Relaxed structures: SrZn3Ga

Biaxial strain was applied to SrZn3Ga in the (110) plane. Positive strain is tensile. The atoms and the rest of the lattice relaxed, so that the only stress is the imposed one.

SrZn3Ga (I4mm), relaxed in PBEsol (VASP):
{"group": "I4mm", "cell": {"a": 4.311, "c": 10.537}, "sites": [["Ga", "2a", 0, 0, 0.3793], ["Sr", "2a", 0, 0, 0.9992], ["Zn", "2a", 0, 0, 0.6198], ["Zn", "4b", 0, 0.5, 0.2493]]}

SrZn3Ga (I4mm), relaxed in WC (SIESTA):
{"group": "I4mm", "cell": {"a": 4.233, "c": 10.558}, "sites": [["Ga", "2a", 0, 0, 0.3814], ["Sr", "2a", 0, 0, 0.9986], ["Zn", "2a", 0, 0, 0.6203], ["Zn", "4b", 0, 0.5, 0.2483]]}

SrZn3Ga (I4mm), -0.75% biaxial strain in the (110) plane, relaxed in r2SCAN (VASP):
{"group": "Fmm2", "cell": {"a": 6.106, "b": 6.197, "c": 10.526}, "sites": [["Ga", "4a", 0, 0, 0.3779], ["Sr", "4a", 0, 0, 0.9992], ["Zn", "4a", 0, 0, 0.6204], ["Zn", "8b", 0.25, 0.25, 0.2497]]}

SrZn3Ga (I4mm), -0.75% biaxial strain in the (110) plane, relaxed in PBEsol (VASP):
{"group": "Fmm2", "cell": {"a": 6.051, "b": 6.141, "c": 10.46}, "sites": [["Ga", "4a", 0, 0, 0.3791], ["Sr", "4a", 0, 0, 0.9991], ["Zn", "4a", 0, 0, 0.62], ["Zn", "8b", 0.25, 0.25, 0.2493]]}

SrZn3Ga (I4mm), -0.75% biaxial strain in the (110) plane, relaxed in WC (SIESTA):
{"group": "Fmm2", "cell": {"a": 5.942, "b": 6.047, "c": 10.477}, "sites": [["Ga", "4a", 0, 0, 0.3811], ["Sr", "4a", 0, 0, 0.9983], ["Zn", "4a", 0, 0, 0.6207], ["Zn", "8b", 0.25, 0.25, 0.2483]]}

SrZn3Ga (I4mm), +0.75% biaxial strain in the (110) plane, relaxed in r2SCAN (VASP):
{"group": "Fmm2", "cell": {"a": 6.111, "b": 6.199, "c": 10.685}, "sites": [["Ga", "4a", 0, 0, 0.6221], ["Sr", "4a", 0, 0, 0.0007], ["Zn", "4a", 0, 0, 0.38], ["Zn", "8b", 0.25, 0.25, 0.2502]]}

SrZn3Ga (I4mm), +0.75% biaxial strain in the (110) plane, relaxed in PBEsol (VASP):
{"group": "Fmm2", "cell": {"a": 6.056, "b": 6.142, "c": 10.618}, "sites": [["Ga", "4a", 0, 0, 0.6207], ["Sr", "4a", 0, 0, 0.0008], ["Zn", "4a", 0, 0, 0.3804], ["Zn", "8b", 0.25, 0.25, 0.2507]]}

SrZn3Ga (I4mm), +0.75% biaxial strain in the (110) plane, relaxed in WC (SIESTA):
{"group": "Fmm2", "cell": {"a": 5.947, "b": 6.032, "c": 10.636}, "sites": [["Ga", "4a", 0, 0, 0.6184], ["Sr", "4a", 0, 0, 0.0011], ["Zn", "4a", 0, 0, 0.3799], ["Zn", "8b", 0.25, 0.25, 0.2519]]}

SrZn3Ga (I4mm), +1.5% biaxial strain in the (110) plane, relaxed in r2SCAN (VASP):
{"group": "Fmm2", "cell": {"a": 6.073, "b": 6.245, "c": 10.765}, "sites": [["Ga", "4a", 0, 0, 0.6222], ["Sr", "4a", 0, 0, 0.0007], ["Zn", "4a", 0, 0, 0.3799], ["Zn", "8b", 0.25, 0.25, 0.2502]]}

SrZn3Ga (I4mm), +1.5% biaxial strain in the (110) plane, relaxed in PBEsol (VASP):
{"group": "Fmm2", "cell": {"a": 6.018, "b": 6.188, "c": 10.697}, "sites": [["Ga", "4a", 0, 0, 0.6207], ["Sr", "4a", 0, 0, 0.0007], ["Zn", "4a", 0, 0, 0.3805], ["Zn", "8b", 0.25, 0.25, 0.2506]]}

SrZn3Ga (I4mm), +1.5% biaxial strain in the (110) plane, relaxed in WC (SIESTA):
{"group": "Fmm2", "cell": {"a": 5.912, "b": 6.077, "c": 10.715}, "sites": [["Ga", "4a", 0, 0, 0.6185], ["Sr", "4a", 0, 0, 0.0008], ["Zn", "4a", 0, 0, 0.3798], ["Zn", "8b", 0.25, 0.25, 0.252]]}

SrZn3Ga (I4mm), +1.5% biaxial strain in the (110) plane, other dimensions held, relaxed in r2SCAN (VASP):
{"group": "Fmm2", "cell": {"a": 6.153, "b": 6.245, "c": 10.765}, "sites": [["Ga", "4a", 0, 0, 0.6225], ["Sr", "4a", 0, 0, 0.0007], ["Zn", "4a", 0, 0, 0.3797], ["Zn", "8b", 0.25, 0.25, 0.2502]]}

SrZn3Ga (I4mm), +1.5% biaxial strain in the (110) plane, other dimensions held, relaxed in PBEsol (VASP):
{"group": "Fmm2", "cell": {"a": 6.096, "b": 6.188, "c": 10.697}, "sites": [["Ga", "4a", 0, 0, 0.621], ["Sr", "4a", 0, 0, 0.0008], ["Zn", "4a", 0, 0, 0.3801], ["Zn", "8b", 0.25, 0.25, 0.2506]]}

SrZn3Ga (I4mm), +1.5% biaxial strain in the (110) plane, other dimensions held, relaxed in WC (SIESTA):
{"group": "Fmm2", "cell": {"a": 5.987, "b": 6.077, "c": 10.715}, "sites": [["Ga", "4a", 0, 0, 0.6189], ["Sr", "4a", 0, 0, 0.0007], ["Zn", "4a", 0, 0, 0.3795], ["Zn", "8b", 0.25, 0.25, 0.252]]}
